Relaxed structures: La2Pt4Ga3Al

One point defect at a time was put into La2Pt4Ga3Al: Pt-on-Ga antisite (4-fold site); Pt-on-La antisite; Pt vacancy (site 2 of 3). The perfect cell has 30 atoms. Its lattice was held, and the atoms relaxed.

La2Pt4Ga3Al (P-4m2), relaxed in r2SCAN:
{"group": "P-4m2", "cell": {"a": 4.306, "c": 10.507}, "sites": [["Al", "1d", 0, 0, 0.5], ["Ga", "1c", 0.5, 0.5, 0.5], ["Ga", "2g", 0, 0.5, 0.1283], ["La", "2g", 0, 0.5, 0.7485], ["Pt", "1a", 0, 0, 0], ["Pt", "1b", 0.5, 0.5, 0], ["Pt", "2g", 0, 0.5, 0.3689]]}

La2Pt4Ga3Al (P-4m2), relaxed in PBEsol:
{"group": "P-4m2", "cell": {"a": 4.241, "c": 10.581}, "sites": [["Al", "1d", 0, 0, 0.5], ["Ga", "1c", 0.5, 0.5, 0.5], ["Ga", "2g", 0, 0.5, 0.1312], ["La", "2g", 0, 0.5, 0.7477], ["Pt", "1a", 0, 0, 0], ["Pt", "1b", 0.5, 0.5, 0], ["Pt", "2g", 0, 0.5, 0.3676]]}

La2Pt4Ga3Al (P-4m2), relaxed in r2SCAN+rVV10:
{"group": "P-4m2", "cell": {"a": 4.272, "c": 10.54}, "sites": [["Al", "1d", 0, 0, 0.5], ["Ga", "1c", 0.5, 0.5, 0.5], ["Ga", "2g", 0, 0.5, 0.1296], ["La", "2g", 0, 0.5, 0.7479], ["Pt", "1a", 0, 0, 0], ["Pt", "1b", 0.5, 0.5, 0], ["Pt", "2g", 0, 0.5, 0.3682]]}

A neutral Pt-on-Ga antisite (4-fold site) in La2Pt4Ga3Al (P-4m2), 30-atom cell, relaxed in r2SCAN:
{"group": "C222", "cell": {"a": 6.09, "b": 18.27, "c": 10.507}, "sites": [["Al", "2d", 0, 0, 0.5], ["Al", "4h", 0, 0.3445, 0.5], ["Ga", "4h", 0, 0.1622, 0.5], ["Ga", "4k", 0.25, 0.25, 0.14], ["Ga", "8l", 0.25, 0.0868, 0.8797], ["La", "4k", 0.25, 0.25, 0.739], ["La", "8l", 0.2496, 0.4181, 0.245], ["Pt", "2a", 0, 0, 0], ["Pt", "2b", 0, 0.5, 0], ["Pt", "2c", 0, 0.5, 0.5], ["Pt", "4g", 0, 0.1718, 0], ["Pt", "4g", 0, 0.3284, 0], ["Pt", "4k", 0.25, 0.25, 0.3831], ["Pt", "8l", 0.2349, 0.0836, 0.643]]}

A neutral Pt-on-Ga antisite (4-fold site) in La2Pt4Ga3Al (P-4m2), 30-atom cell, relaxed in PBEsol:
{"group": "C222", "cell": {"a": 5.997, "b": 17.991, "c": 10.581}, "sites": [["Al", "2d", 0, 0, 0.5], ["Al", "4h", 0, 0.3447, 0.5], ["Ga", "4h", 0, 0.1622, 0.5], ["Ga", "4k", 0.25, 0.25, 0.1428], ["Ga", "8l", 0.2498, 0.0868, 0.877], ["La", "4k", 0.25, 0.25, 0.7382], ["La", "8l", 0.2489, 0.4185, 0.2459], ["Pt", "2a", 0, 0, 0], ["Pt", "2b", 0, 0.5, 0], ["Pt", "2c", 0, 0.5, 0.5], ["Pt", "4g", 0, 0.1718, 0], ["Pt", "4g", 0, 0.3285, 0], ["Pt", "4k", 0.25, 0.25, 0.3818], ["Pt", "8l", 0.2349, 0.0833, 0.6444]]}

A neutral Pt-on-Ga antisite (4-fold site) in La2Pt4Ga3Al (P-4m2), 30-atom cell, relaxed in r2SCAN+rVV10:
{"group": "C222", "cell": {"a": 6.042, "b": 18.125, "c": 10.54}, "sites": [["Al", "2d", 0, 0, 0.5], ["Al", "4h", 0, 0.3449, 0.5], ["Ga", "4h", 0, 0.1618, 0.5], ["Ga", "4k", 0.25, 0.25, 0.1414], ["Ga", "8l", 0.2499, 0.0868, 0.8787], ["La", "4k", 0.25, 0.25, 0.7383], ["La", "8l", 0.2492, 0.4181, 0.2453], ["Pt", "2a", 0, 0, 0], ["Pt", "2b", 0, 0.5, 0], ["Pt", "2c", 0, 0.5, 0.5], ["Pt", "4g", 0, 0.1719, 0], ["Pt", "4g", 0, 0.3283, 0], ["Pt", "4k", 0.25, 0.25, 0.3831], ["Pt", "8l", 0.235, 0.0833, 0.644]]}

A neutral Pt-on-La antisite in La2Pt4Ga3Al (P-4m2), 30-atom cell, relaxed in r2SCAN:
30
Lattice="4.3062 4.3062 0 -8.6124 4.3062 0 0 0 10.507" pbc="T T T"
Ga -6.488 4.337 1.345
Ga -2.124 4.276 1.345
Ga 2.153 4.306 1.304
La 0.004 6.448 2.589
La -4.31 6.47 2.589
Pt 0 2.153 3.722
Pt -2.136 4.26 3.843
Pt 2.153 4.306 3.805
Pt -6.477 4.353 3.843
Al -0.022 0.05 5.191
Ga -2.148 2.124 5.228
Ga 2.148 2.182 5.228
Al -4.306 4.306 5.179
Al 0.022 4.256 5.191
Ga -2.153 6.459 5.158
Pt -0.004 6.429 6.565
Pt -4.302 6.49 6.565
Pt 0 2.153 6.68
La -6.444 4.29 7.817
La -2.168 4.323 7.817
La 2.153 4.306 7.89
Ga -4.312 2.16 9.129
Ga -4.3 6.453 9.129
Ga 0 2.153 9.158
Pt -2.154 2.159 10.458
Pt -8.605 4.305 10.46
Pt -4.306 4.306 10.492
Pt -0.008 4.307 10.46
Pt -6.459 6.453 10.458
Pt -2.153 6.459 10.49

A neutral Pt-on-La antisite in La2Pt4Ga3Al (P-4m2), 30-atom cell, relaxed in PBEsol:
30
Lattice="4.2406 4.2406 0 -8.4811 4.2406 0 0 0 10.5809" pbc="T T T"
Ga 2.12 4.241 1.332
Ga -2.081 4.2 1.391
Ga -6.4 4.281 1.391
La 0.005 6.348 2.622
La -4.246 6.373 2.622
Pt 0 2.12 3.723
Pt 2.12 4.241 3.812
Pt -2.095 4.184 3.866
Pt -6.387 4.297 3.866
Al -0.028 0.047 5.24
Al -4.241 4.241 5.213
Al 0.028 4.194 5.24
Ga -2.12 6.361 5.186
Ga -2.113 2.083 5.277
Ga 2.113 2.158 5.277
Pt -0.01 6.334 6.623
Pt -4.231 6.388 6.623
Pt 0 2.12 6.748
La -6.351 4.233 7.854
La -2.13 4.248 7.854
La 2.12 4.241 7.948
Ga -4.264 2.143 9.152
Ga 0 2.12 9.212
Ga -4.217 6.338 9.152
Pt -2.137 2.13 10.519
Pt -0.011 4.257 10.521
Pt -6.344 6.352 10.519
Pt -4.23 8.464 10.521
Pt -4.241 4.241 10.577
Pt -2.12 6.361 10.576

A neutral Pt-on-La antisite in La2Pt4Ga3Al (P-4m2), 30-atom cell, relaxed in r2SCAN+rVV10:
30
Lattice="4.2721 4.2721 0 -8.5441 4.2721 0 0 0 10.5398" pbc="T T T"
Ga 2.136 4.272 1.317
Ga -2.104 4.238 1.369
Ga -6.44 4.306 1.369
La -4.279 6.422 2.606
La 0.007 6.394 2.606
Pt 0 2.136 3.707
Pt 2.136 4.272 3.805
Pt -2.114 4.22 3.854
Pt -6.43 4.324 3.854
Al -0.026 0.054 5.21
Ga -2.127 2.102 5.248
Ga 2.127 2.17 5.248
Al 0.026 4.218 5.21
Al -4.272 4.272 5.194
Ga -2.136 6.408 5.171
Pt -4.267 6.439 6.591
Pt -0.005 6.377 6.591
Pt 0 2.136 6.709
La -6.393 4.258 7.831
La -2.151 4.286 7.831
La 2.136 4.272 7.912
Ga -4.282 2.146 9.142
Ga -4.262 6.398 9.142
Ga 0 2.136 9.18
Pt -2.14 2.144 10.49
Pt -8.534 4.268 10.493
Pt -4.272 4.272 10.528
Pt -0.01 4.276 10.493
Pt -6.404 6.4 10.49
Pt -2.136 6.408 10.526

A neutral Pt vacancy (site 2 of 3) in La2Pt4Ga3Al (P-4m2), 30-atom cell, relaxed in r2SCAN:
{"group": "C222", "cell": {"a": 6.09, "b": 18.27, "c": 10.507}, "sites": [["Al", "2d", 0, 0, 0.5], ["Al", "4h", 0, 0.3413, 0.5], ["Ga", "2c", 0, 0.5, 0.5], ["Ga", "4h", 0, 0.1582, 0.5], ["Ga", "4k", 0.25, 0.25, 0.1407], ["Ga", "8l", 0.2283, 0.4169, 0.8895], ["La", "4k", 0.25, 0.25, 0.7394], ["La", "8l", 0.2399, 0.083, 0.2398], ["Pt", "2a", 0, 0, 0], ["Pt", "4g", 0, 0.1673, 0], ["Pt", "4g", 0, 0.3236, 0], ["Pt", "4k", 0.25, 0.25, 0.3839], ["Pt", "8l", 0.2459, 0.4207, 0.6428]]}

A neutral Pt vacancy (site 2 of 3) in La2Pt4Ga3Al (P-4m2), 30-atom cell, relaxed in PBEsol:
{"group": "C222", "cell": {"a": 5.997, "b": 17.991, "c": 10.581}, "sites": [["Al", "2d", 0, 0, 0.5], ["Al", "4h", 0, 0.3409, 0.5], ["Ga", "2c", 0, 0.5, 0.5], ["Ga", "4h", 0, 0.1585, 0.5], ["Ga", "4k", 0.25, 0.25, 0.1431], ["Ga", "8l", 0.2186, 0.4193, 0.8905], ["La", "4k", 0.25, 0.25, 0.7401], ["La", "8l", 0.2346, 0.0833, 0.2403], ["Pt", "2a", 0, 0, 0], ["Pt", "4g", 0, 0.1658, 0], ["Pt", "4g", 0, 0.3219, 0], ["Pt", "4k", 0.25, 0.25, 0.3819], ["Pt", "8l", 0.2449, 0.4208, 0.6452]]}

A neutral Pt vacancy (site 2 of 3) in La2Pt4Ga3Al (P-4m2), 30-atom cell, relaxed in r2SCAN+rVV10:
{"group": "C222", "cell": {"a": 6.042, "b": 18.125, "c": 10.54}, "sites": [["Al", "2d", 0, 0, 0.5], ["Al", "4h", 0, 0.3418, 0.5], ["Ga", "2c", 0, 0.5, 0.5], ["Ga", "4h", 0, 0.1577, 0.5], ["Ga", "4k", 0.25, 0.25, 0.1424], ["Ga", "8l", 0.2252, 0.4176, 0.8903], ["La", "4k", 0.25, 0.25, 0.7388], ["La", "8l", 0.2384, 0.0831, 0.2394], ["Pt", "2a", 0, 0, 0], ["Pt", "4g", 0, 0.1671, 0], ["Pt", "4g", 0, 0.3228, 0], ["Pt", "4k", 0.25, 0.25, 0.3841], ["Pt", "8l", 0.2454, 0.4211, 0.6443]]}
